Relaxed structures: NiF3

In NiF3, every F atom was replaced by H, Cl or Br. Each began in the structure of NiF3, and the atoms and the lattice relaxed within its symmetry.

NiF3 (R-3), spin-polarized, relaxed in PBEsol (VASP):
{"group": "R-3", "cell": {"a": 4.773, "c": 12.895}, "sites": [["F", "18f", 0.0068, 0.3678, 0.2489], ["Ni", "3a", 0, 0, 0], ["Ni", "3b", 0, 0, 0.5]]}

NiF3 (R-3), spin-polarized, relaxed in vdW-DF2 (VASP):
{"group": "R-3", "cell": {"a": 4.868, "c": 13.274}, "sites": [["F", "18f", 0.0079, 0.3618, 0.2486], ["Ni", "3a", 0, 0, 0], ["Ni", "3b", 0, 0, 0.5]]}

NiF3 (R-3), spin-polarized, relaxed in r2SCAN (VASP):
{"group": "R-3", "cell": {"a": 4.758, "c": 12.95}, "sites": [["F", "18f", 0.0135, 0.6462, 0.2476], ["Ni", "3a", 0, 0, 0], ["Ni", "3b", 0, 0, 0.5]]}

NiH3 (R-3c), unstable to distortion according to a learned potential, relaxed in PBEsol (VASP):
{"group": "R-3c", "cell": {"a": 4.01, "c": 10.125}, "sites": [["H", "18e", 0, 0.3395, 0.75], ["Ni", "6b", 0, 0, 0]]}

NiH3 (R-3c), unstable to distortion according to a learned potential, relaxed in r2SCAN (VASP):
{"group": "R-3c", "cell": {"a": 4.11, "c": 10.421}, "sites": [["H", "18e", 0, 0.375, 0.25], ["Ni", "6b", 0, 0, 0]]}

NiCl3 (R-3c), spin-polarized, relaxed in PBEsol (VASP):
{"group": "R-3c", "cell": {"a": 5.754, "c": 15.47}, "sites": [["Cl", "18e", 0, 0.3522, 0.75], ["Ni", "6b", 0, 0, 0]]}

NiCl3 (R-3c), spin-polarized, relaxed in vdW-DF2 (VASP):
{"group": "R-3c", "cell": {"a": 5.994, "c": 16.215}, "sites": [["Cl", "18e", 0, 0.3475, 0.25], ["Ni", "6b", 0, 0, 0]]}

NiCl3 (R-3c), spin-polarized, relaxed in r2SCAN (VASP):
{"group": "R-3c", "cell": {"a": 5.856, "c": 15.689}, "sites": [["Cl", "18e", 0, 0.3529, 0.75], ["Ni", "6b", 0, 0, 0]]}

NiBr3 (R-3c), relaxed in PBEsol (VASP):
{"group": "R-3c", "cell": {"a": 6.115, "c": 16.443}, "sites": [["Br", "18e", 0, 0.3486, 0.75], ["Ni", "6b", 0, 0, 0]]}

NiBr3 (R-3c), relaxed in vdW-DF2 (VASP):
{"group": "R-3c", "cell": {"a": 6.432, "c": 17.411}, "sites": [["Br", "18e", 0, 0.3473, 0.25], ["Ni", "6b", 0, 0, 0]]}

NiBr3 (R-3c), relaxed in r2SCAN (VASP):
{"group": "R-3c", "cell": {"a": 6.233, "c": 16.698}, "sites": [["Br", "18e", 0, 0.3551, 0.25], ["Ni", "6b", 0, 0, 0]]}
